Relaxed structures: Cd3SiO5

One point defect at a time was put into Cd3SiO5: O vacancy (1-fold site); O vacancy (2-fold site); Cd vacancy (5-fold site). The perfect cell has 36 atoms. Its lattice was held, and the atoms relaxed.

Cd3SiO5 (P4/nmm), relaxed in PBE (VASP):
{"group": "P4/nmm", "origin": 2, "cell": {"a": 6.924, "c": 5.075}, "sites": [["Cd", "2c", 0.25, 0.25, 0.9666], ["Cd", "4e", 0, 0, 0.5], ["O", "2c", 0.25, 0.25, 0.3938], ["O", "8i", 0.061, 0.75, 0.1982], ["Si", "2a", 0.25, 0.75, 0]]}

A neutral O vacancy (2-fold site) in Cd3SiO5 (P4/nmm), 36-atom cell, relaxed in PBE (VASP):
35
Lattice="6.924 0 5.0747 0 6.924 5.0747 -6.924 0 5.0747" pbc="T T T"
O -1.328 0.027 1.036
Cd -1.816 1.64 2.651
O 3.388 0.043 3.082
O -0.034 1.269 4.061
Cd 0.42 3.462 4.768
Si 6.895 0.024 5.089
Si 3.325 3.462 5.129
Cd 3.448 0.031 5.251
O -3.403 2.145 6.012
O -3.403 4.779 6.012
O 1.292 0.009 6.072
O 3.434 2.152 6.136
O 3.434 4.772 6.136
O 1.292 6.915 6.072
O -0.037 3.462 6.97
Cd -1.696 1.806 7.536
Cd -1.696 5.118 7.536
Cd -5.129 1.701 7.589
Cd 1.677 1.737 7.632
Cd -5.129 5.223 7.589
Cd 1.677 5.187 7.632
Cd 5.107 5.284 7.725
O -3.536 6.88 8.157
O -2.361 3.462 9.105
O 2.16 3.462 9.131
O 4.83 3.462 9.087
O -0.053 1.362 9.182
O -0.053 5.562 9.182
Cd -0.041 3.462 10.073
Si 3.511 3.462 10.09
Si -0.029 6.9 10.163
Cd -3.476 6.893 10.325
O -1.328 6.897 11.185
O 0.397 3.462 12.217
O -0.034 5.655 14.21

A neutral Cd vacancy (5-fold site) in Cd3SiO5 (P4/nmm), 36-atom cell, spin-polarized, relaxed in PBE (VASP):
{"group": "I4mm", "cell": {"a": 9.792, "c": 10.149}, "sites": [["Cd", "2a", 0, 0, 0.2159], ["Cd", "4b", 0, 0.5, 0.2682], ["Cd", "8d", 0, 0.2427, 0.505], ["Cd", "8d", 0, 0.2546, 0.9981], ["O", "2a", 0, 0, 0.4286], ["O", "2a", 0, 0, 0.9733], ["O", "4b", 0, 0.5, 0.054], ["O", "8c", 0.156, 0.156, 0.1505], ["O", "8c", 0.1583, 0.1583, 0.6474], ["O", "16e", 0.1546, 0.3435, 0.3499], ["Si", "8c", 0.2488, 0.2488, 0.7503]]}
